Relaxed structures: InAl2NP2

Hydrostatic pressure was applied to InAl2NP2. The atoms and the lattice relaxed at each pressure.

InAl2NP2 (Imm2), relaxed in AM05 (SIESTA):
{"group": "Imm2", "cell": {"a": 3.78, "b": 11.106, "c": 5.269}, "sites": [["Al", "4d", 0, 0.3548, 0.9731], ["In", "2a", 0, 0, 0.0496], ["N", "2b", 0, 0.5, 0.7851], ["P", "4d", 0, 0.1728, 0.7346]]}

InAl2NP2 (Imm2), at 2 GPa, relaxed in r2SCAN (VASP):
{"group": "Imm2", "cell": {"a": 3.745, "b": 10.999, "c": 5.222}, "sites": [["Al", "4d", 0, 0.355, 0.9725], ["In", "2a", 0, 0, 0.05], ["N", "2b", 0, 0.5, 0.7869], ["P", "4d", 0, 0.1728, 0.734]]}

InAl2NP2 (Imm2), at 2 GPa, relaxed in PBEsol (VASP):
{"group": "Imm2", "cell": {"a": 3.737, "b": 11.006, "c": 5.203}, "sites": [["Al", "4d", 0, 0.3553, 0.9723], ["In", "2a", 0, 0, 0.0503], ["N", "2b", 0, 0.5, 0.7843], ["P", "4d", 0, 0.1727, 0.7354]]}

InAl2NP2 (Imm2), at 2 GPa, relaxed in AM05 (SIESTA):
{"group": "Imm2", "cell": {"a": 3.753, "b": 11.039, "c": 5.233}, "sites": [["Al", "4d", 0, 0.3548, 0.0269], ["In", "2a", 0, 0, 0.9504], ["N", "2b", 0, 0.5, 0.2156], ["P", "4d", 0, 0.1729, 0.2651]]}

InAl2NP2 (Imm2), at 4 GPa, relaxed in r2SCAN (VASP):
{"group": "Imm2", "cell": {"a": 3.722, "b": 10.942, "c": 5.191}, "sites": [["Al", "4d", 0, 0.3549, 0.9726], ["In", "2a", 0, 0, 0.0501], ["N", "2b", 0, 0.5, 0.7863], ["P", "4d", 0, 0.1729, 0.7342]]}

InAl2NP2 (Imm2), at 4 GPa, relaxed in PBEsol (VASP):
{"group": "Imm2", "cell": {"a": 3.714, "b": 10.948, "c": 5.171}, "sites": [["Al", "4d", 0, 0.3553, 0.9724], ["In", "2a", 0, 0, 0.0503], ["N", "2b", 0, 0.5, 0.7837], ["P", "4d", 0, 0.1728, 0.7356]]}

InAl2NP2 (Imm2), at 4 GPa, relaxed in AM05 (SIESTA):
{"group": "Imm2", "cell": {"a": 3.729, "b": 10.978, "c": 5.199}, "sites": [["Al", "4d", 0, 0.3548, 0.9732], ["In", "2a", 0, 0, 0.0497], ["N", "2b", 0, 0.5, 0.7837], ["P", "4d", 0, 0.173, 0.7351]]}

InAl2NP2 (Imm2), at 8 GPa, relaxed in r2SCAN (VASP):
{"group": "Imm2", "cell": {"a": 3.682, "b": 10.839, "c": 5.135}, "sites": [["Al", "4d", 0, 0.3549, 0.9727], ["In", "2a", 0, 0, 0.0502], ["N", "2b", 0, 0.5, 0.7853], ["P", "4d", 0, 0.173, 0.7346]]}

InAl2NP2 (Imm2), at 8 GPa, relaxed in PBEsol (VASP):
{"group": "Imm2", "cell": {"a": 3.673, "b": 10.845, "c": 5.111}, "sites": [["Al", "4d", 0, 0.3553, 0.9725], ["In", "2a", 0, 0, 0.0503], ["N", "2b", 0, 0.5, 0.7826], ["P", "4d", 0, 0.173, 0.7361]]}

InAl2NP2 (Imm2), at 8 GPa, relaxed in AM05 (SIESTA):
{"group": "Imm2", "cell": {"a": 3.686, "b": 10.869, "c": 5.138}, "sites": [["Al", "4d", 0, 0.3549, 0.9733], ["In", "2a", 0, 0, 0.0496], ["N", "2b", 0, 0.5, 0.7825], ["P", "4d", 0, 0.1732, 0.7356]]}
